Relaxed structures: KLiTa2O6

In KLiTa2O6, every K atom was replaced by Na, Rb or Cs. Each began in the structure of KLiTa2O6, and the atoms and the lattice relaxed within its symmetry.

CsLiTa2O6 (R3m), unstable to distortion according to a learned potential, relaxed in PBEsol (VASP):
{"group": "R3m", "cell": {"a": 5.683, "c": 14.206}, "sites": [["Cs", "3a", 0, 0, 0.2459], ["Li", "3a", 0, 0, 0.8081], ["O", "9b", 0.0023, 0.5011, 0.7398], ["O", "9b", 0.1707, 0.3414, 0.5669], ["Ta", "3a", 0, 0, 0.0036], ["Ta", "3a", 0, 0, 0.4988]]}

RbLiTa2O6 (R3), held on the lattice of KLiTa2O6, relaxed in PBEsol (VASP):
{"group": "R3", "cell": {"a": 5.542, "c": 13.891}, "sites": [["Li", "3a", 0, 0, 0.2], ["O", "9b", 0.0013, 0.4536, 0.2591], ["O", "9b", 0.0107, 0.5191, 0.7637], ["Rb", "3a", 0, 0, 0.7538], ["Ta", "3a", 0, 0, 0.5027], ["Ta", "3a", 0, 0, 0.9987]]}
